Relaxed structures: W3MoSe8

Biaxial strain was applied to W3MoSe8 in the (0001) plane. Positive strain is tensile. The atoms and the rest of the lattice relaxed, so that the only stress is the imposed one.

W3MoSe8 (P-6m2), -2.4% biaxial strain in the (0001) plane, relaxed in r2SCAN+rVV10:
{"group": "P-6m2", "cell": {"a": 3.222, "c": 26.573}, "sites": [["Mo", "1b", 0, 0, 0.5], ["Se", "2g", 0, 0, 0.1864], ["Se", "2g", 0, 0, 0.314], ["Se", "2i", "2/3", "1/3", 0.0638], ["Se", "2i", "2/3", "1/3", 0.4365], ["W", "1a", 0, 0, 0], ["W", "2i", "2/3", "1/3", 0.2502]]}

W3MoSe8 (P-6m2), -2.4% biaxial strain in the (0001) plane, relaxed in rVV10:
{"group": "P-6m2", "cell": {"a": 3.272, "c": 26.669}, "sites": [["Mo", "1b", 0, 0, 0.5], ["Se", "2g", 0, 0, 0.1855], ["Se", "2g", 0, 0, 0.315], ["Se", "2i", "2/3", "1/3", 0.0647], ["Se", "2i", "2/3", "1/3", 0.4356], ["W", "1a", 0, 0, 0], ["W", "2i", "2/3", "1/3", 0.2502]]}

W3MoSe8 (P-6m2), -1.2% biaxial strain in the (0001) plane, relaxed in r2SCAN+rVV10:
{"group": "P-6m2", "cell": {"a": 3.261, "c": 26.421}, "sites": [["Mo", "1b", 0, 0, 0.5], ["Se", "2g", 0, 0, 0.1866], ["Se", "2g", 0, 0, 0.3138], ["Se", "2i", "2/3", "1/3", 0.0636], ["Se", "2i", "2/3", "1/3", 0.4367], ["W", "1a", 0, 0, 0], ["W", "2i", "2/3", "1/3", 0.2502]]}

W3MoSe8 (P-6m2), -1.2% biaxial strain in the (0001) plane, relaxed in rVV10:
{"group": "P-6m2", "cell": {"a": 3.312, "c": 26.504}, "sites": [["Mo", "1b", 0, 0, 0.5], ["Se", "2g", 0, 0, 0.1857], ["Se", "2g", 0, 0, 0.3148], ["Se", "2i", "2/3", "1/3", 0.0646], ["Se", "2i", "2/3", "1/3", 0.4358], ["W", "1a", 0, 0, 0], ["W", "2i", "2/3", "1/3", 0.2502]]}

W3MoSe8 (P-6m2), +1.2% biaxial strain in the (0001) plane, relaxed in r2SCAN+rVV10:
{"group": "P-6m2", "cell": {"a": 3.341, "c": 26.132}, "sites": [["Mo", "1b", 0, 0, 0.5], ["Se", "2g", 0, 0, 0.1871], ["Se", "2g", 0, 0, 0.3134], ["Se", "2i", "2/3", "1/3", 0.0632], ["Se", "2i", "2/3", "1/3", 0.437], ["W", "1a", 0, 0, 0], ["W", "2i", "2/3", "1/3", 0.2502]]}

W3MoSe8 (P-6m2), +1.2% biaxial strain in the (0001) plane, relaxed in rVV10:
{"group": "P-6m2", "cell": {"a": 3.393, "c": 26.184}, "sites": [["Mo", "1b", 0, 0, 0.5], ["Se", "2g", 0, 0, 0.186], ["Se", "2g", 0, 0, 0.3145], ["Se", "2i", "2/3", "1/3", 0.0642], ["Se", "2i", "2/3", "1/3", 0.4361], ["W", "1a", 0, 0, 0], ["W", "2i", "2/3", "1/3", 0.2503]]}

W3MoSe8 (P-6m2), +2.4% biaxial strain in the (0001) plane, relaxed in r2SCAN+rVV10:
{"group": "P-6m2", "cell": {"a": 3.38, "c": 25.993}, "sites": [["Mo", "1b", 0, 0, 0.5], ["Se", "2g", 0, 0, 0.1873], ["Se", "2g", 0, 0, 0.3133], ["Se", "2i", "2/3", "1/3", 0.063], ["Se", "2i", "2/3", "1/3", 0.4372], ["W", "1a", 0, 0, 0], ["W", "2i", "2/3", "1/3", 0.2503]]}

W3MoSe8 (P-6m2), +2.4% biaxial strain in the (0001) plane, relaxed in rVV10:
{"group": "P-6m2", "cell": {"a": 3.433, "c": 26.033}, "sites": [["Mo", "1b", 0, 0, 0.5], ["Se", "2g", 0, 0, 0.1862], ["Se", "2g", 0, 0, 0.3143], ["Se", "2i", "2/3", "1/3", 0.0641], ["Se", "2i", "2/3", "1/3", 0.4362], ["W", "1a", 0, 0, 0], ["W", "2i", "2/3", "1/3", 0.2503]]}

W3MoSe8 (P-6m2), +2.4% biaxial strain in the (0001) plane, other dimensions held, relaxed in r2SCAN+rVV10 (doubtful):
{"group": "P-6m2", "cell": {"a": 3.38, "c": 26.277}, "sites": [["Mo", "1b", 0, 0, 0.5], ["Se", "2g", 0, 0, 0.1878], ["Se", "2g", 0, 0, 0.3126], ["Se", "2i", "2/3", "1/3", 0.0624], ["Se", "2i", "2/3", "1/3", 0.4378], ["W", "1a", 0, 0, 0], ["W", "2i", "2/3", "1/3", 0.2502]]}

W3MoSe8 (P-6m2), +2.4% biaxial strain in the (0001) plane, other dimensions held, relaxed in rVV10:
{"group": "P-6m2", "cell": {"a": 3.433, "c": 26.341}, "sites": [["Mo", "1b", 0, 0, 0.5], ["Se", "2g", 0, 0, 0.1869], ["Se", "2g", 0, 0, 0.3137], ["Se", "2i", "2/3", "1/3", 0.0634], ["Se", "2i", "2/3", "1/3", 0.4369], ["W", "1a", 0, 0, 0], ["W", "2i", "2/3", "1/3", 0.2503]]}
